Relaxed structures: Sn2GeSe3

Biaxial strain was applied to Sn2GeSe3 in the (10-10) plane. Positive strain is tensile. Indices refer to the conventional cell of the ordered crystal (P-3m1). On the cubic axes of the simpler crystal in which Ge and Sn aren't told apart, (10-10) is of the type {211}. The atoms and the rest of the lattice relaxed, so that the only stress is the imposed one.

Sn2GeSe3 (P-3m1), -3% biaxial strain in the (10-10) plane, relaxed in PBEsol (VASP):
{"group": "C2/m", "cell": {"a": 7.339, "b": 3.987, "c": 9.809, "beta": 91.63}, "sites": [["Ge", "2c", 0, 0, 0.5], ["Se", "2a", 0, 0, 0], ["Se", "4i", 0.1662, 0.5, 0.3491], ["Sn", "4i", 0.1671, 0.5, 0.825]]}

Sn2GeSe3 (P-3m1), -1.5% biaxial strain in the (10-10) plane, relaxed in PBEsol (VASP):
{"group": "C2/m", "cell": {"a": 7.214, "b": 4.049, "c": 9.96, "beta": 90.7}, "sites": [["Ge", "2c", 0, 0, 0.5], ["Se", "2a", 0, 0, 0], ["Se", "4i", 0.1662, 0.5, 0.3493], ["Sn", "4i", 0.167, 0.5, 0.825]]}

Sn2GeSe3 (P-3m1), +1.5% biaxial strain in the (10-10) plane, relaxed in PBEsol (VASP):
{"group": "C2/m", "cell": {"a": 7.027, "b": 4.172, "c": 10.264, "beta": 90.69}, "sites": [["Ge", "2c", 0, 0, 0.5], ["Se", "2a", 0, 0, 0], ["Se", "4i", 0.1671, 0.5, 0.6508], ["Sn", "4i", 0.1663, 0.5, 0.1748]]}

Sn2GeSe3 (P-3m1), +3% biaxial strain in the (10-10) plane, relaxed in PBEsol (VASP):
{"group": "C2/m", "cell": {"a": 6.908, "b": 4.234, "c": 10.416, "beta": 91.49}, "sites": [["Ge", "2c", 0, 0, 0.5], ["Se", "2a", 0, 0, 0], ["Se", "4i", 0.1674, 0.5, 0.6509], ["Sn", "4i", 0.1662, 0.5, 0.1747]]}

Sn2GeSe3 (P-3m1), +3% biaxial strain in the (10-10) plane, other dimensions held, relaxed in PBEsol (VASP):
{"group": "C2/m", "cell": {"a": 7.12, "b": 4.234, "c": 10.415, "beta": 90.0}, "sites": [["Ge", "2c", 0, 0, 0.5], ["Se", "2a", 0, 0, 0], ["Se", "4i", 0.167, 0.5, 0.3489], ["Sn", "4i", 0.1665, 0.5, 0.8254]]}
